Trigonal Sc2Fe17C3 from first principles

This crystal was modelled from Y2Fe17C3 (R-3m) by replacing Y by Sc.

VASP relaxed the cell in PBEsol, with PBE PAW potentials (C, Sc_sv, Fe), a 520 eV cutoff, Gaussian smearing of 0.1 eV. That geometry also served for r2SCAN (VASP). A copy was also relaxed with the machine-learned potential PET-OMat-S.

Computing times, on virtual CPUs of a shared server
Method | k-points | One run
PBEsol (VASP) | 5×5×5 | 3 min on 16 CPUs
r2SCAN (VASP) | 5×5×5 | 4.1 min on 16 CPUs
PET-OMat-S | n/a | under 1 s on 1 CPU
One run is the wall time to compute the 22-atom cell from scratch, at fixed geometry with those k-points, plus any analysis of its bands, orbitals and charges, which differs between methods.

The density of states is a broadened average over interpolated bands, and can be 20% or more from the value at the Fermi level itself. The formation energy's elemental references include diamond-cubic C. The spins were started parallel, and another order may lie lower.

{"space_group": "R-3m (No. 166, hexagonal axes)", "abc_angstrom": [8.294, 8.294, 12.279], "angles": [90, 90, 120], "sites": [["C", "9e", 0, 0.5, 0], ["Fe", "9d", 0, 0.5, 0.5], ["Fe", "18f", 0, 0.2808, 0], ["Fe", "18h", 0.0013, 0.5006, 0.1526], ["Fe", "6c", 0, 0, 0.0976], ["Sc", "6c", 0, 0, 0.3386]]}

Formation energy (eV/atom): PBEsol gives −0.093, PET-OMat-S gives −0.088
Spin moment per atom (μB): PBEsol gives 1.31, r2SCAN gives 1.75
Volume per atom (Å³): PBEsol gives 11.08, PET-OMat-S gives 11.79
Bulk modulus (GPa): PET-OMat-S gives 128
Density of states within 0.4 eV of E_F (states/eV per atom): PBEsol gives 1.06, r2SCAN gives 0.58

It has no band gap in PBEsol, and the states at the Fermi level are mainly Fe d.

At 0 K, PET-OMat-S finds no imaginary vibration at the zone centre.